Relaxed structures from a DFT study of interstitial As in ZrO2 (P21/c)

They can include metastable forms and reference structures, such as a clean host or a free molecule. Learned potentials proposed many of the starting structures, and made any amorphous part.

A periodic cell (AsO96Zr48, charge +5), relaxed in r2SCAN:
145
Lattice="-4.2916 10.4506 -5.2504 -4.2916 -10.4506 -5.2504 -6.8758 0 10.5295" pbc="T T T"
Zr -7.811 0.072 -8.972
O -9.348 1.261 -7.888
As -6.711 2.818 -7.94
O -8.774 -1.35 -7.762
O -6.921 1.197 -7.161
O -6.932 -4.35 -7.032
Zr -10.453 -0.291 -6.767
Zr -8.123 -2.838 -6.316
O -6.31 3.398 -6.315
O -6.434 -1.619 -6.045
Zr -8.5 2.266 -6.031
O -4.545 -3.905 -5.364
O -4.555 1.276 -5.377
O -4.442 -9.181 -5.315
O -4.5 6.525 -5.343
O -9.884 1.144 -5.209
O -9.212 -1.308 -5.118
O -7.396 1.67 -4.462
O -7.345 6.918 -4.453
O -7.332 -3.512 -4.416
Zr -5.664 -7.695 -4.199
Zr -10.783 -2.412 -4.118
Zr -5.64 -2.371 -4.149
Zr -5.583 2.779 -4.123
Zr -5.666 8.021 -4.147
Zr -3.443 -4.888 -3.798
Zr -8.53 -5.028 -3.723
Zr -3.367 0.212 -3.73
Zr -8.533 5.424 -3.696
Zr -3.371 5.452 -3.703
Zr -8.579 0.111 -3.627
O -6.806 4.297 -3.526
O -6.626 -6.098 -3.357
O -6.822 -0.903 -3.401
O -11.961 -0.839 -3.413
O -10.079 -3.885 -2.722
O -4.955 -3.949 -2.718
O -10.107 1.346 -2.677
O -4.971 1.332 -2.743
O -4.965 6.564 -2.723
O -4.04 -6.908 -2.633
O -9.653 -1.351 -2.478
O -4.476 -1.386 -2.522
O -9.647 3.882 -2.524
O -4.476 3.859 -2.526
O -2.599 -4.406 -1.852
O -7.765 0.831 -1.785
O -2.642 0.854 -1.798
O -7.785 6.061 -1.81
O -7.845 -4.396 -1.731
O -12.969 0.89 -1.673
Zr -6.029 -0.261 -1.497
Zr -11.23 -0.196 -1.503
Zr -6.029 5.012 -1.53
Zr -6.192 -5.377 -1.444
Zr -8.868 2.403 -1.156
Zr -3.804 -2.858 -1.095
Zr -3.834 2.38 -1.1
Zr -8.988 7.611 -1.094
Zr -9.007 -2.796 -1.041
O -7.149 3.445 -0.854
O -7.207 -7.038 -0.78
O -7.239 -1.767 -0.802
O -2.084 -1.773 -0.83
O -12.392 -1.718 -0.768
O -2.069 3.449 -0.809
O -12.319 3.474 -0.772
O -7.241 8.628 -0.805
O -5.394 -3.973 -0.082
O -10.576 -3.926 -0.076
O -5.389 1.247 -0.097
O -10.494 1.285 -0.113
O -10.546 6.507 -0.081
O -5.383 6.463 -0.085
O -10.071 -6.473 0.126
O -4.938 -6.524 0.107
O -4.901 -1.3 0.119
O -10.076 -1.245 0.145
O -4.857 3.949 0.132
O -9.914 4.023 0.06
O -3.068 1.714 0.831
O -8.249 1.808 0.844
O -8.223 7.005 0.843
O -8.317 -8.656 0.926
O -8.239 -3.463 0.858
O -13.387 -3.437 0.879
Zr -11.269 2.838 0.956
Zr -11.659 -2.369 1.14
Zr -6.489 -2.402 1.12
O -13.405 1.932 1.077
Zr -6.464 2.83 1.121
Zr -6.617 -7.624 1.227
Zr -9.441 -4.975 1.542
Zr -9.349 0.215 1.548
Zr -4.29 0.192 1.54
Zr -9.323 5.484 1.554
O -7.692 -6.041 1.829
O -2.549 -0.909 1.818
O -7.656 -0.848 1.813
O -12.8 4.214 1.843
O -7.612 4.39 1.812
O -12.87 -0.783 1.861
O -5.822 -3.883 2.534
O -10.991 -3.849 2.55
O -5.847 1.348 2.532
O -11.004 1.415 2.521
O -10.973 6.576 2.549
O -10.45 3.933 2.711
O -10.489 -6.558 2.758
O -5.356 -1.352 2.754
O -10.523 -1.305 2.767
O -5.297 3.875 2.753
O -10.493 9.112 2.767
O -8.669 -4.353 3.476
O -3.562 0.82 3.495
O -8.683 0.859 3.474
O -8.634 6.113 3.48
Zr -6.907 -5.378 3.72
Zr -12.082 -5.429 3.756
Zr -12.011 -0.218 3.766
Zr -6.915 -0.206 3.756
Zr -6.888 5.016 3.751
Zr -11.939 5.163 3.777
Zr -9.842 -7.974 4.137
Zr -9.818 -2.809 4.155
Zr -9.811 2.417 4.169
Zr -4.705 2.391 4.176
Zr -9.789 7.653 4.183
O -8.101 3.496 4.448
O -8.098 -1.736 4.457
O -6.282 1.27 5.169
O -10.907 -6.445 5.375
O -10.924 -1.258 5.376
O -5.765 -1.258 5.385
O -10.99 3.979 5.375
O -10.961 9.169 5.384
O -9.048 -3.523 6.078
O -9.111 1.772 6.096
Zr -7.318 -2.377 6.36
Zr -7.353 2.834 6.37
Zr -5.141 0.207 6.824
O -8.52 -0.869 7.079
O -8.525 4.373 7.094
O -6.697 1.365 7.816
Zr -7.792 -0.22 8.994

A periodic cell (AsO96Zr48, charge -2, atomic moments summing to 0.7 μB), relaxed in r2SCAN:
145
Lattice="-4.2916 10.4506 -5.2504 -4.2916 -10.4506 -5.2504 -6.8758 0 10.5295" pbc="T T T"
Zr -7.668 0.219 -8.992
O -8.765 -1.346 -7.758
O -6.903 0.901 -7.075
O -6.938 -4.368 -7.046
Zr -10.311 -0.192 -6.768
Zr -8.024 2.46 -6.373
Zr -8.095 -2.825 -6.346
O -6.378 -1.736 -6.074
O -6.439 3.633 -5.858
O -4.544 -9.19 -5.366
O -4.592 -3.994 -5.352
O -9.655 1.302 -5.379
O -4.542 1.325 -5.371
O -4.54 6.491 -5.348
O -9.174 -1.241 -5.129
O -7.364 -3.45 -4.407
O -7.326 1.733 -4.446
O -7.359 6.979 -4.426
Zr -5.615 8.039 -4.153
Zr -5.649 -7.631 -4.149
Zr -10.762 -2.391 -4.134
Zr -5.611 -2.365 -4.147
Zr -5.599 2.869 -4.121
Zr -8.538 -4.993 -3.717
Zr -3.564 -5.048 -3.673
Zr -8.521 0.245 -3.734
Zr -3.385 0.246 -3.727
Zr -8.534 5.438 -3.708
Zr -3.395 5.451 -3.744
O -6.816 -6.069 -3.457
O -11.943 -0.872 -3.445
O -6.796 -0.863 -3.435
O -6.819 4.342 -3.357
O -4.93 -9.087 -2.758
O -10.112 -3.873 -2.714
O -5.056 -3.819 -2.683
O -10.102 1.343 -2.736
O -4.96 1.356 -2.717
O -4.963 6.573 -2.731
O -4.592 -6.541 -2.476
O -9.622 -1.338 -2.488
O -4.461 -1.312 -2.51
O -9.61 3.874 -2.514
O -4.464 3.893 -2.502
O -7.823 -4.364 -1.779
O -2.704 -4.399 -1.797
O -12.954 0.796 -1.83
O -7.763 0.873 -1.808
O -2.654 0.863 -1.777
O -7.759 6.109 -1.793
Zr -6.099 -5.427 -1.473
Zr -11.203 -0.223 -1.513
Zr -6.05 -0.217 -1.514
Zr -6.049 5.007 -1.495
Zr -8.976 -2.818 -1.077
Zr -3.818 -2.825 -1.111
Zr -8.961 2.403 -1.089
Zr -3.832 2.394 -1.09
Zr -8.924 7.632 -1.089
O -12.261 3.245 -0.994
O -2.059 -1.768 -0.86
O -7.252 -6.969 -0.803
O -12.348 -1.749 -0.789
O -7.227 -1.744 -0.807
O -7.199 3.458 -0.795
O -2.096 3.465 -0.833
O -7.194 8.734 -0.807
O -10.533 -3.959 -0.078
O -5.393 -3.951 -0.09
O -10.489 1.213 -0.101
O -5.39 1.256 -0.088
O -10.402 6.545 -0.13
O -5.377 6.505 -0.098
O -10.048 -6.492 0.138
O -4.923 -6.481 0.134
O -4.897 -1.274 0.123
O -9.918 3.89 0.097
O -4.901 3.963 0.132
O -10.037 -1.291 0.157
O -13.293 1.563 0.694
O -8.214 -8.709 0.834
O -8.203 -3.474 0.832
O -3.085 1.755 0.837
O -8.163 6.961 0.848
O -13.363 -3.478 0.867
O -8.187 1.717 0.852
Zr -6.478 -7.617 1.119
Zr -11.621 -2.4 1.15
Zr -6.467 -2.408 1.122
Zr -11.621 2.764 1.081
Zr -6.485 2.834 1.133
Zr -4.246 0.209 1.543
Zr -9.392 -4.993 1.555
Zr -9.37 0.201 1.553
Zr -9.428 5.437 1.552
O -7.652 -6.063 1.802
O -7.641 -0.879 1.836
O -2.493 -0.849 1.79
O -7.656 4.36 1.823
O -12.821 -0.901 1.857
O -13.162 3.627 2.239
O -5.8 -3.883 2.52
O -10.939 1.322 2.533
O -5.82 1.335 2.545
O -10.995 -3.883 2.554
O -10.834 6.72 2.641
O -10.477 -6.551 2.766
O -10.48 -1.35 2.78
O -5.316 -1.34 2.754
O -10.438 3.865 2.782
O -5.327 3.874 2.752
O -8.644 -4.311 3.44
O -8.643 0.836 3.505
O -3.481 0.874 3.454
O -8.613 6.083 3.497
Zr -12.061 -0.193 3.747
Zr -12.109 4.987 3.656
Zr -6.911 5.015 3.743
Zr -12.074 -5.455 3.751
Zr -6.921 -5.464 3.764
Zr -6.902 -0.231 3.763
Zr -9.805 -8.091 4.139
Zr -9.847 -2.81 4.224
Zr -9.821 2.407 4.177
Zr -4.683 2.39 4.172
Zr -9.813 7.644 4.204
O -8.07 -1.793 4.442
O -8.06 3.456 4.442
O -6.256 1.27 5.165
O -10.95 -6.541 5.392
O -5.774 -1.264 5.385
O -10.991 -1.168 5.36
O -10.898 3.959 5.39
O -10.918 9.179 5.4
O -9.099 1.798 6.127
As -8.053 -5.148 6.197
O -9.429 -3.032 6.257
Zr -7.405 -2.378 6.404
Zr -7.337 2.849 6.378
Zr -5.115 0.201 6.787
O -8.461 -0.72 7.046
O -8.515 4.377 7.067
O -6.672 1.38 7.791
O -6.204 -1.286 8.03
Zr -7.775 -0.2 9.008

A periodic cell (AsO96Zr48, atomic moments summing to 0.7 μB), relaxed in r2SCAN:
145
Lattice="-4.2916 10.4506 -5.2504 -4.2916 -10.4506 -5.2504 -6.8758 0 10.5295" pbc="T T T"
Zr -7.855 0.117 -8.839
O -8.867 -1.358 -7.687
O -6.91 -4.322 -7.062
O -6.939 0.869 -7.067
Zr -10.411 -0.207 -6.719
Zr -8.097 -2.827 -6.315
Zr -8.117 2.395 -6.349
O -6.381 3.482 -6.056
O -6.433 -1.674 -5.928
O -4.528 -3.946 -5.367
O -9.666 1.264 -5.361
O -4.529 1.26 -5.364
O -4.581 -9.178 -5.321
O -4.567 6.446 -5.346
O -9.222 -1.269 -5.111
O -4.198 9.073 -5.074
O -7.348 -3.497 -4.412
O -7.324 1.73 -4.444
O -7.401 6.929 -4.436
Zr -5.628 -7.618 -4.142
Zr -10.776 -2.396 -4.121
Zr -5.61 -2.398 -4.12
Zr -5.61 2.832 -4.139
Zr -5.705 8.012 -4.113
Zr -8.475 0.206 -3.757
Zr -8.541 -5.002 -3.706
Zr -3.375 -5.007 -3.725
Zr -3.381 0.214 -3.715
Zr -8.566 5.418 -3.705
Zr -3.389 5.436 -3.725
O -6.813 -6.095 -3.431
O -11.952 -0.868 -3.397
O -6.783 -0.882 -3.394
O -6.818 4.339 -3.421
O -10.009 1.355 -2.785
O -5.037 -9.084 -2.693
O -10.131 -3.88 -2.71
O -4.96 -3.896 -2.73
O -4.95 1.343 -2.732
O -4.956 6.561 -2.723
O -4.471 -6.57 -2.509
O -9.563 -1.364 -2.526
O -4.468 -1.352 -2.503
O -9.65 3.888 -2.492
O -4.479 3.884 -2.502
O -12.698 1.272 -2.104
O -7.789 -4.354 -1.792
O -2.64 -4.364 -1.804
O -7.757 0.875 -1.797
O -2.627 0.875 -1.8
O -7.785 6.109 -1.796
Zr -11.033 -0.106 -1.63
Zr -6.06 -5.449 -1.517
Zr -6.046 -0.225 -1.498
Zr -6.037 5.03 -1.515
Zr -8.971 -2.834 -1.081
Zr -3.839 -2.849 -1.099
Zr -8.894 2.436 -1.108
Zr -3.814 2.396 -1.093
Zr -8.989 7.619 -1.082
O -7.254 -6.95 -0.81
O -12.402 -1.835 -0.846
O -2.141 -1.751 -0.815
O -7.237 -1.747 -0.795
O -7.2 3.518 -0.784
O -2.089 3.498 -0.81
O -7.275 8.721 -0.775
O -10.548 -3.967 -0.086
O -5.421 -3.975 -0.099
O -5.388 1.275 -0.103
O -10.403 1.372 -0.145
O -10.558 6.514 -0.088
O -5.39 6.511 -0.095
As -12.919 0.008 -0.026
O -10.07 -6.506 0.141
O -4.924 -6.515 0.129
O -10.04 -1.265 0.104
O -4.92 -1.279 0.129
O -10.035 4 0.127
O -4.888 3.973 0.125
O -8.152 -8.798 0.67
O -8.221 -3.496 0.837
O -8.165 1.749 0.843
O -3.075 1.75 0.823
O -8.221 6.97 0.839
O -13.374 1.824 0.892
Zr -6.51 -7.63 1.098
Zr -11.624 -2.433 1.133
Zr -6.492 -2.399 1.12
Zr -6.466 2.847 1.126
Zr -11.588 2.88 1.124
Zr -9.399 -5.015 1.542
Zr -9.391 0.234 1.509
Zr -4.259 0.222 1.522
Zr -9.393 5.459 1.545
O -7.695 -6.135 1.842
O -7.677 -0.876 1.828
O -2.547 -0.879 1.826
O -12.808 4.366 1.849
O -7.667 4.362 1.831
O -13.016 -1.199 2.104
O -10.974 -3.885 2.534
O -5.832 -3.884 2.531
O -11 1.321 2.497
O -5.837 1.349 2.529
O -10.99 6.573 2.544
O -10.513 -1.337 2.741
O -10.506 -6.567 2.767
O -5.356 -1.345 2.759
O -10.488 3.87 2.762
O -5.347 3.897 2.754
O -10.476 9.121 2.805
O -8.646 -4.336 3.45
O -3.518 0.882 3.409
O -8.66 0.868 3.452
O -8.674 6.072 3.465
Zr -6.924 -0.217 3.745
Zr -12.077 -5.438 3.763
Zr -6.921 -5.437 3.757
Zr -12.079 -0.252 3.774
Zr -12.084 4.987 3.763
Zr -6.933 5.005 3.752
Zr -4.694 2.395 4.139
Zr -9.849 -8.021 4.172
Zr -9.825 -2.827 4.174
Zr -9.837 2.376 4.171
Zr -9.892 7.565 4.181
O -8.13 -6.883 4.519
O -8.107 -1.727 4.466
O -8.105 3.474 4.464
O -6.261 1.276 5.167
O -10.929 -6.483 5.391
O -10.92 -1.274 5.389
O -5.776 -1.259 5.392
O -10.916 3.934 5.396
O -9.076 -3.478 6.093
O -9.073 1.724 6.092
O -9.061 6.897 6.051
Zr -7.344 -2.376 6.388
Zr -7.358 2.826 6.382
Zr -5.096 0.259 6.78
O -8.522 -0.87 7.108
O -8.54 4.336 7.103
O -6.66 1.33 7.818
Zr -7.785 -0.234 9.053

A periodic cell (AsO96Zr48, charge +2, atomic moments summing to 0.7 μB), relaxed in r2SCAN:
145
Lattice="-4.2916 10.4506 -5.2504 -4.2916 -10.4506 -5.2504 -6.8758 0 10.5295" pbc="T T T"
Zr -7.76 0.084 -8.958
As -6.584 2.661 -8.016
O -8.787 -1.348 -7.761
O -6.94 -4.369 -7.042
O -6.917 0.829 -7.025
Zr -10.399 -0.233 -6.758
Zr -8.114 -2.839 -6.334
Zr -8.35 2.435 -6.217
O -6.374 -1.749 -6.079
O -6.411 3.529 -6.079
O -4.557 -3.954 -5.352
O -4.548 1.281 -5.391
O -4.534 6.507 -5.353
O -4.472 -9.194 -5.321
O -9.787 1.24 -5.309
O -9.207 -1.266 -5.137
O -7.377 -3.468 -4.422
O -7.409 1.765 -4.43
O -7.372 6.958 -4.428
Zr -5.67 -7.606 -4.112
Zr -10.779 -2.383 -4.132
Zr -5.653 -2.368 -4.146
Zr -5.625 2.823 -4.142
Zr -5.667 8.036 -4.141
Zr -8.578 -4.994 -3.723
Zr -3.483 -4.928 -3.725
Zr -8.556 0.203 -3.71
Zr -3.391 0.227 -3.727
Zr -8.55 5.441 -3.694
Zr -3.384 5.441 -3.716
O -6.814 4.35 -3.45
O -6.862 -6.082 -3.44
O -11.969 -0.85 -3.423
O -6.811 -0.854 -3.443
O -4.999 -9.111 -2.687
O -10.149 -3.863 -2.72
O -4.998 -3.837 -2.721
O -10.115 1.347 -2.718
O -4.971 1.352 -2.742
O -4.966 6.569 -2.733
O -4.623 -6.479 -2.453
O -9.639 -1.332 -2.502
O -4.478 -1.33 -2.508
O -9.649 3.883 -2.5
O -4.48 3.878 -2.518
O -2.633 -4.354 -1.822
O -7.842 -4.334 -1.8
O -12.952 0.885 -1.753
O -7.774 0.854 -1.805
O -2.64 0.88 -1.802
O -7.799 6.087 -1.787
Zr -6.145 -5.406 -1.485
Zr -11.218 -0.215 -1.519
Zr -6.042 -0.227 -1.51
Zr -6.047 5.016 -1.522
Zr -8.992 -2.808 -1.079
Zr -3.83 -2.823 -1.093
Zr -8.897 2.398 -1.148
Zr -3.827 2.399 -1.091
Zr -8.988 7.62 -1.08
O -7.263 -6.977 -0.785
O -12.395 -1.737 -0.796
O -7.242 -1.74 -0.805
O -2.094 -1.744 -0.815
O -12.337 3.466 -0.775
O -7.194 3.465 -0.831
O -2.071 3.468 -0.8
O -7.253 8.695 -0.806
O -5.402 -3.96 -0.091
O -10.561 -3.943 -0.087
O -10.488 1.278 -0.133
O -5.394 1.264 -0.101
O -10.565 6.502 -0.076
O -5.41 6.5 -0.104
O -10.082 -6.483 0.145
O -10.077 -1.253 0.129
O -4.909 -1.276 0.125
O -9.949 4.009 0.084
O -4.908 3.963 0.119
O -4.972 -6.497 0.168
O -8.23 -3.476 0.84
O -3.073 1.736 0.833
O -8.23 1.773 0.836
O -8.227 7.001 0.846
O -8.274 -8.688 0.87
O -13.382 -3.477 0.851
O -13.285 1.714 0.877
Zr -11.336 2.808 0.995
Zr -11.643 -2.398 1.126
Zr -6.484 -2.405 1.113
Zr -6.481 2.837 1.121
Zr -6.561 -7.619 1.172
Zr -9.426 -4.988 1.546
Zr -9.347 0.189 1.539
Zr -4.269 0.217 1.539
Zr -9.364 5.483 1.552
O -7.697 -6.074 1.84
O -12.841 -0.871 1.828
O -7.645 -0.874 1.831
O -2.526 -0.87 1.817
O -12.843 4.345 1.787
O -7.654 4.377 1.816
O -10.995 -3.884 2.548
O -5.836 -3.882 2.537
O -10.909 1.319 2.502
O -5.839 1.347 2.53
O -10.988 6.576 2.547
O -10.482 3.896 2.724
O -10.496 -6.567 2.785
O -10.489 -1.361 2.753
O -5.338 -1.351 2.758
O -5.351 3.886 2.762
O -10.507 9.115 2.775
O -8.665 -4.356 3.476
O -8.638 0.856 3.477
O -3.531 0.863 3.473
O -8.659 6.1 3.475
Zr -6.919 -5.414 3.737
Zr -12.085 -5.446 3.765
Zr -12.032 -0.252 3.759
Zr -6.907 -0.221 3.761
Zr -6.914 5.015 3.752
Zr -12.017 5.099 3.776
Zr -9.841 -8.03 4.158
Zr -9.833 -2.834 4.177
Zr -9.815 2.392 4.164
Zr -4.707 2.398 4.172
Zr -9.82 7.636 4.179
O -8.105 -1.748 4.461
O -8.105 3.49 4.451
O -6.277 1.269 5.169
O -10.91 -6.504 5.447
O -10.926 -1.264 5.39
O -5.782 -1.266 5.396
O -10.946 3.97 5.372
O -10.95 9.153 5.395
O -9.097 -3.489 6.105
O -9.099 1.757 6.091
Zr -7.362 -2.383 6.378
Zr -7.358 2.833 6.377
Zr -5.136 0.216 6.809
O -8.534 -0.854 7.087
O -8.532 4.356 7.094
O -6.699 1.357 7.807
Zr -7.795 -0.209 9.01

A periodic cell (AsO96Zr48, charge +4, atomic moments summing to 0.8 μB), relaxed in r2SCAN:
145
Lattice="-4.2916 10.4506 -5.2504 -4.2916 -10.4506 -5.2504 -6.8758 0 10.5295" pbc="T T T"
Zr -7.801 0.107 -8.965
As -6.544 2.801 -7.91
O -8.779 -1.346 -7.747
O -6.925 1.136 -7.13
O -6.941 -4.354 -7.027
Zr -10.442 -0.279 -6.75
Zr -8.124 -2.837 -6.315
O -6.407 3.47 -6.184
Zr -8.451 2.29 -6.059
O -6.429 -1.647 -6.036
O -4.555 -3.912 -5.357
O -4.564 1.287 -5.384
O -4.495 -9.192 -5.324
O -4.515 6.528 -5.335
O -9.861 1.165 -5.216
O -9.212 -1.302 -5.109
O -7.339 -3.514 -4.403
O -7.398 1.679 -4.441
O -7.354 6.932 -4.429
Zr -5.644 -7.693 -4.187
Zr -10.789 -2.41 -4.11
Zr -5.639 -2.378 -4.137
Zr -5.598 2.798 -4.121
Zr -5.664 8.034 -4.131
Zr -3.432 -4.908 -3.784
Zr -8.532 -5.029 -3.711
Zr -3.382 0.217 -3.722
Zr -8.539 5.433 -3.683
Zr -3.382 5.45 -3.697
Zr -8.582 0.132 -3.628
O -6.818 4.308 -3.482
O -6.829 -0.903 -3.396
O -11.968 -0.847 -3.406
O -6.616 -6.097 -3.339
O -3.941 -6.944 -2.655
O -4.964 -3.952 -2.699
O -10.087 -3.889 -2.715
O -10.121 1.348 -2.668
O -4.978 1.333 -2.739
O -4.973 6.567 -2.714
O -5.067 -9.178 -2.635
O -4.485 -1.383 -2.509
O -9.66 -1.347 -2.468
O -9.647 3.881 -2.508
O -4.484 3.865 -2.511
O -2.616 -4.375 -1.823
O -7.773 0.838 -1.775
O -2.653 0.858 -1.793
O -7.792 6.066 -1.791
O -7.852 -4.387 -1.727
O -12.981 0.868 -1.687
Zr -6.04 -0.253 -1.489
Zr -11.239 -0.199 -1.494
Zr -6.038 5.009 -1.513
Zr -6.196 -5.365 -1.428
Zr -3.815 -2.849 -1.08
Zr -8.894 2.399 -1.129
Zr -3.836 2.382 -1.09
Zr -8.994 7.606 -1.072
Zr -9.015 -2.793 -1.034
O -7.227 -7.023 -0.772
O -7.247 -1.761 -0.788
O -2.094 -1.76 -0.809
O -12.395 -1.73 -0.766
O -12.327 3.446 -0.793
O -7.174 3.455 -0.826
O -2.085 3.459 -0.799
O -7.249 8.638 -0.792
O -5.401 -3.963 -0.064
O -10.579 -3.93 -0.071
O -10.508 1.28 -0.1
O -5.394 1.253 -0.09
O -10.565 6.496 -0.058
O -5.385 6.468 -0.075
O -10.077 -6.476 0.136
O -4.947 -6.512 0.108
O -4.912 -1.29 0.134
O -9.951 4.004 0.093
O -4.868 3.951 0.144
O -10.081 -1.249 0.153
O -3.071 1.722 0.842
O -8.235 1.784 0.847
O -8.306 -8.664 0.925
O -8.242 -3.465 0.866
O -13.392 -3.447 0.882
O -8.229 6.983 0.861
O -13.457 1.89 0.984
Zr -11.343 2.817 0.995
Zr -6.491 -2.403 1.137
Zr -6.47 2.829 1.132
Zr -6.603 -7.62 1.22
Zr -11.665 -2.375 1.15
Zr -9.444 -4.979 1.552
Zr -9.35 0.207 1.554
Zr -4.286 0.2 1.551
Zr -9.351 5.466 1.572
O -7.693 -6.043 1.833
O -7.654 -0.864 1.838
O -2.552 -0.903 1.834
O -12.799 4.383 1.774
O -7.633 4.373 1.832
O -12.871 -0.798 1.863
O -10.946 1.344 2.517
O -5.845 1.346 2.541
O -10.998 -3.859 2.556
O -5.832 -3.888 2.553
O -10.974 6.582 2.564
O -10.483 3.907 2.736
O -10.498 -6.558 2.759
O -5.349 -1.355 2.769
O -10.523 -1.327 2.776
O -5.306 3.876 2.763
O -10.504 9.112 2.779
O -8.678 -4.364 3.496
O -3.56 0.828 3.504
O -8.657 0.862 3.486
O -8.644 6.106 3.491
Zr -6.921 -5.402 3.74
Zr -12.086 -5.431 3.76
Zr -12.024 -0.227 3.769
Zr -6.91 -0.214 3.77
Zr -6.897 5.014 3.76
Zr -11.976 5.165 3.786
Zr -9.85 -7.991 4.149
Zr -9.828 -2.815 4.17
Zr -9.812 2.405 4.173
Zr -4.71 2.388 4.187
Zr -9.802 7.649 4.193
O -8.099 -1.743 4.466
O -8.106 3.495 4.458
O -6.281 1.267 5.182
O -10.929 -6.447 5.363
O -10.933 -1.252 5.388
O -5.774 -1.267 5.402
O -10.988 3.983 5.383
O -10.958 9.173 5.397
O -9.084 -3.476 6.101
O -9.117 1.767 6.103
Zr -7.339 -2.377 6.379
Zr -7.359 2.834 6.379
Zr -5.145 0.208 6.831
O -8.531 -0.859 7.088
O -8.539 4.365 7.1
O -6.707 1.363 7.818
Zr -7.802 -0.223 9.003

A periodic cell (AsO96Zr48, charge -3), relaxed in r2SCAN:
145
Lattice="-4.2916 10.4506 -5.2504 -4.2916 -10.4506 -5.2504 -6.8758 0 10.5295" pbc="T T T"
Zr -7.679 0.225 -8.992
O -8.772 -1.349 -7.77
O -6.929 -4.333 -7.05
O -6.944 0.87 -7.098
Zr -10.334 -0.22 -6.769
Zr -8.114 2.399 -6.382
Zr -8.107 -2.817 -6.336
O -6.432 3.534 -6.05
O -6.409 -1.704 -6.03
O -4.546 -9.185 -5.357
O -4.552 -3.93 -5.363
O -9.705 1.293 -5.368
O -4.552 1.279 -5.353
O -4.547 6.511 -5.356
O -9.214 -1.253 -5.148
O -7.317 1.698 -4.582
O -7.377 -3.47 -4.41
O -7.377 6.987 -4.401
Zr -5.631 -7.59 -4.137
Zr -10.783 -2.368 -4.129
Zr -5.668 -2.331 -4.099
Zr -5.639 2.828 -4.148
Zr -5.629 8.05 -4.15
Zr -8.574 0.278 -3.766
Zr -8.586 -4.98 -3.703
Zr -3.421 -4.978 -3.727
Zr -3.401 0.234 -3.713
Zr -8.548 5.427 -3.701
Zr -3.402 5.441 -3.72
O -6.813 -6.054 -3.446
O -6.88 -0.867 -3.38
O -11.942 -0.822 -3.447
O -6.814 4.357 -3.417
O -4.971 -9.098 -2.743
O -5.019 -3.832 -2.722
O -10.039 -3.742 -2.671
O -10.152 1.346 -2.722
O -4.946 1.377 -2.737
O -4.974 6.572 -2.728
O -4.507 -6.543 -2.515
O -9.61 -1.261 -2.48
O -4.546 -1.275 -2.453
O -9.626 3.88 -2.512
O -4.484 3.903 -2.5
O -7.688 1.176 -2.15
O -7.807 -4.366 -1.76
O -2.711 -4.293 -1.808
O -12.975 0.845 -1.763
O -2.608 0.883 -1.803
O -7.809 6.073 -1.752
Zr -6.08 -5.427 -1.511
Zr -11.207 -0.198 -1.497
Zr -6.053 5.015 -1.479
Zr -6.255 -0.076 -1.428
Zr -8.978 -2.79 -1.065
Zr -3.888 -2.768 -1.087
Zr -3.771 2.421 -1.131
Zr -8.977 7.627 -1.07
Zr -8.917 2.362 -0.973
O -7.219 -6.986 -0.807
O -12.39 -1.775 -0.834
O -7.236 -1.749 -0.793
O -2.113 -1.725 -0.804
O -7.171 3.453 -0.797
O -2.055 3.495 -0.815
O -7.223 8.704 -0.828
O -10.557 -3.971 -0.111
O -5.404 -3.953 -0.091
O -10.583 1.267 -0.111
O -5.25 1.307 -0.126
O -5.401 6.537 -0.099
O -10.217 4.079 0.016
O -10.039 -6.502 0.127
O -4.909 -6.485 0.124
O -10.089 -1.271 0.138
O -4.806 4.015 0.081
O -4.95 -1.245 0.187
O -7.791 0.872 0.203
O -13.378 -3.502 0.822
O -8.23 -3.488 0.841
O -13.382 1.746 0.843
O -8.228 -8.688 0.868
O -3.041 1.764 0.854
O -8.267 7.09 0.869
Zr -6.476 -7.603 1.141
Zr -11.646 -2.393 1.118
Zr -11.618 2.837 1.141
Zr -6.325 2.784 1.068
Zr -6.488 -2.394 1.153
Zr -9.421 -5.003 1.524
Zr -4.225 0.21 1.544
Zr -9.305 5.4 1.528
Zr -9.318 0.245 1.556
O -7.158 4.846 1.614
O -7.678 -6.078 1.8
O -12.855 -0.908 1.823
O -2.495 -0.858 1.812
As -8.706 2.808 1.795
O -12.913 4.371 1.807
O -7.711 -1.014 1.975
O -11.002 -3.889 2.519
O -5.828 -3.883 2.53
O -5.801 1.287 2.533
O -10.97 6.573 2.546
O -11.108 1.278 2.554
O -10.508 -6.562 2.755
O -10.528 -1.376 2.769
O -5.321 -1.355 2.783
O -5.248 3.825 2.767
O -10.489 9.106 2.765
O -10.765 3.917 2.856
O -8.701 -4.359 3.47
O -3.485 0.851 3.482
O -8.66 6.021 3.459
Zr -6.94 -5.421 3.724
Zr -12.054 -0.195 3.745
O -8.758 0.666 3.653
Zr -6.878 5.009 3.689
Zr -12.061 -5.418 3.757
Zr -6.938 -0.247 3.797
Zr -12.159 5.054 3.776
Zr -9.838 -8.046 4.183
Zr -9.842 -2.816 4.187
Zr -9.834 2.413 4.16
Zr -4.669 2.377 4.184
Zr -9.831 7.595 4.155
O -8.147 -6.972 4.424
O -8.081 -1.812 4.499
O -8.11 3.564 4.544
O -6.259 -3.913 5.149
O -6.266 1.285 5.17
O -10.935 -6.474 5.384
O -10.942 -1.255 5.422
O -5.78 -1.239 5.401
O -10.963 3.966 5.435
O -10.928 9.17 5.376
O -9.104 -3.463 6.12
O -9.094 1.772 6.128
Zr -7.336 -2.422 6.396
Zr -7.359 2.853 6.384
Zr -5.118 0.234 6.808
O -8.536 -0.872 7.096
O -8.555 4.359 7.122
O -6.694 1.348 7.793
Zr -7.773 -0.224 9.002
